Relaxed structures: IrZn8

Films of IrZn8 with (100) faces were cut to different thicknesses. Each has the bulk's composition, and bare surfaces. Indices refer to the conventional cell of the ordered crystal (I4/mmm). On the cubic axes of the simpler crystal in which Zn and Ir aren't told apart, (100) is of the type {110}. The in-plane lattice was held at the bulk's, and all atoms relaxed.

IrZn8 (I4/mmm), relaxed in PBEsol:
{"group": "I4/mmm", "cell": {"a": 8.134, "c": 3.719}, "sites": [["Ir", "2a", 0, 0, 0], ["Zn", "8h", 0.1652, 0.1652, 0.5], ["Zn", "8i", 0, 0.3322, 0]]}

The (100) surface of IrZn8 (I4/mmm), 4.1 Å film, relaxed in r2SCAN:
9
Lattice="8.1692 0 0 0 3.7339 0 0 0 15.7297" pbc="T T F"
Zn 0 0 6.5
Zn 2.732 0 6.569
Zn 5.437 0 6.569
Zn 1.394 1.867 7.865
Ir 4.085 1.867 7.865
Zn 6.775 1.867 7.865
Zn 0 0 9.229
Zn 2.732 0 9.161
Zn 5.437 0 9.161

The (100) surface of IrZn8 (I4/mmm), 4.1 Å film, relaxed in PBEsol:
9
Lattice="8.1344 0 0 0 3.7187 0 0 0 15.7297" pbc="T T F"
Zn 0 0 6.501
Zn 2.72 0 6.57
Zn 5.415 0 6.57
Zn 1.385 1.859 7.865
Ir 4.067 1.859 7.865
Zn 6.749 1.859 7.865
Zn 0 0 9.229
Zn 2.72 0 9.16
Zn 5.415 0 9.16

The (100) surface of IrZn8 (I4/mmm), 8.1 Å film, relaxed in r2SCAN:
18
Lattice="8.1692 0 0 0 3.7339 0 0 0 19.7969" pbc="T T F"
Zn 0 0 6.474
Zn 2.764 0 6.6
Zn 5.405 0 6.6
Zn 1.353 1.867 7.663
Zn 6.816 1.867 7.663
Ir 4.085 1.867 7.874
Zn 2.7 0 9.215
Zn 5.469 0 9.215
Zn 0 0 9.258
Zn 4.085 1.867 10.539
Zn 1.385 1.867 10.582
Zn 6.784 1.867 10.582
Ir 0 0 11.923
Zn 2.731 0 12.134
Zn 5.438 0 12.134
Zn 1.32 1.867 13.197
Zn 6.849 1.867 13.197
Zn 4.085 1.867 13.323

The (100) surface of IrZn8 (I4/mmm), 8.1 Å film, relaxed in PBEsol:
18
Lattice="8.1344 0 0 0 3.7187 0 0 0 19.7969" pbc="T T F"
Zn 0 0 6.485
Zn 2.748 0 6.607
Zn 5.386 0 6.607
Zn 1.346 1.859 7.685
Zn 6.788 1.859 7.685
Ir 4.067 1.859 7.88
Zn 2.686 0 9.218
Zn 5.448 0 9.218
Zn 0 0 9.261
Zn 4.067 1.859 10.536
Zn 1.381 1.859 10.579
Zn 6.753 1.859 10.579
Ir 0 0 11.917
Zn 2.721 0 12.112
Zn 5.413 0 12.112
Zn 1.319 1.859 13.189
Zn 6.815 1.859 13.189
Zn 4.067 1.859 13.312

The (100) surface of IrZn8 (I4/mmm), 12.2 Å film, relaxed in r2SCAN:
27
Lattice="8.1692 0 0 0 3.7339 0 0 0 23.8641" pbc="T T F"
Zn 0 0 6.498
Zn 2.765 0 6.571
Zn 5.404 0 6.571
Zn 1.373 1.867 7.673
Zn 6.796 1.867 7.673
Ir 4.085 1.867 7.837
Zn 0 0 9.245
Zn 2.716 0 9.196
Zn 5.453 0 9.196
Zn 4.085 1.867 10.526
Zn 1.365 1.867 10.591
Zn 6.804 1.867 10.591
Ir 0 0 11.932
Zn 2.731 0 11.932
Zn 5.439 0 11.932
Zn 1.365 1.867 13.273
Zn 4.085 1.867 13.338
Zn 6.804 1.867 13.273
Zn 0 0 14.619
Zn 2.716 0 14.669
Zn 5.453 0 14.669
Ir 4.085 1.867 16.027
Zn 1.373 1.867 16.191
Zn 6.796 1.867 16.191
Zn 2.765 0 17.293
Zn 5.404 0 17.293
Zn 0 0 17.366

The (100) surface of IrZn8 (I4/mmm), 12.2 Å film, relaxed in PBEsol:
27
Lattice="8.1344 0 0 0 3.7187 0 0 0 23.8641" pbc="T T F"
Zn 0 0 6.509
Zn 2.749 0 6.587
Zn 5.385 0 6.587
Zn 1.364 1.859 7.702
Zn 6.77 1.859 7.702
Ir 4.067 1.859 7.852
Zn 2.701 0 9.207
Zn 5.434 0 9.207
Zn 0 0 9.253
Zn 4.067 1.859 10.532
Zn 1.361 1.859 10.594
Zn 6.774 1.859 10.594
Ir 0 0 11.932
Zn 2.72 0 11.932
Zn 5.414 0 11.932
Zn 1.361 1.859 13.27
Zn 4.067 1.859 13.332
Zn 6.774 1.859 13.27
Zn 0 0 14.611
Zn 2.701 0 14.658
Zn 5.434 0 14.658
Ir 4.067 1.859 16.012
Zn 1.364 1.859 16.162
Zn 6.77 1.859 16.162
Zn 2.749 0 17.277
Zn 5.385 0 17.277
Zn 0 0 17.355

The (100) surface of IrZn8 (I4/mmm), 16.3 Å film, relaxed in r2SCAN:
36
Lattice="8.1692 0 0 0 3.7339 0 0 0 27.9313" pbc="T T F"
Zn 0 0 6.472
Zn 2.763 0 6.577
Zn 5.406 0 6.577
Zn 1.368 1.867 7.668
Zn 6.801 1.867 7.668
Ir 4.085 1.867 7.856
Zn 0 0 9.222
Zn 2.715 0 9.2
Zn 5.454 0 9.2
Zn 4.085 1.867 10.538
Zn 1.366 1.867 10.581
Zn 6.803 1.867 10.581
Ir 0 0 11.889
Zn 2.722 0 11.937
Zn 5.447 0 11.937
Zn 1.349 1.867 13.265
Zn 4.085 1.867 13.312
Zn 6.821 1.867 13.265
Zn 0 0 14.619
Zn 2.736 0 14.667
Zn 5.433 0 14.667
Zn 1.362 1.867 15.995
Ir 4.085 1.867 16.042
Zn 6.807 1.867 15.995
Zn 0 0 17.393
Zn 2.719 0 17.35
Zn 5.45 0 17.35
Zn 1.37 1.867 18.731
Zn 4.085 1.867 18.709
Zn 6.799 1.867 18.731
Ir 0 0 20.075
Zn 2.717 0 20.263
Zn 5.452 0 20.263
Zn 1.321 1.867 21.354
Zn 6.848 1.867 21.354
Zn 4.085 1.867 21.459

The (100) surface of IrZn8 (I4/mmm), 16.3 Å film, relaxed in PBEsol:
36
Lattice="8.1344 0 0 0 3.7187 0 0 0 27.9313" pbc="T T F"
Zn 0 0 6.497
Zn 2.748 0 6.602
Zn 5.387 0 6.602
Zn 1.359 1.859 7.706
Zn 6.775 1.859 7.706
Ir 4.067 1.859 7.878
Zn 0 0 9.242
Zn 2.7 0 9.22
Zn 5.434 0 9.22
Zn 1.362 1.859 10.593
Zn 4.067 1.859 10.552
Zn 6.773 1.859 10.593
Ir 0 0 11.902
Zn 2.712 0 11.944
Zn 5.422 0 11.944
Zn 1.346 1.859 13.27
Zn 4.067 1.859 13.312
Zn 6.788 1.859 13.27
Zn 0 0 14.619
Zn 2.721 0 14.661
Zn 5.413 0 14.661
Zn 1.355 1.859 15.987
Ir 4.067 1.859 16.029
Zn 6.779 1.859 15.987
Zn 2.706 0 17.338
Zn 5.429 0 17.338
Zn 0 0 17.38
Zn 1.367 1.859 18.711
Zn 4.067 1.859 18.689
Zn 6.767 1.859 18.711
Ir 0 0 20.053
Zn 2.708 0 20.226
Zn 5.427 0 20.226
Zn 1.32 1.859 21.329
Zn 6.815 1.859 21.329
Zn 4.067 1.859 21.434
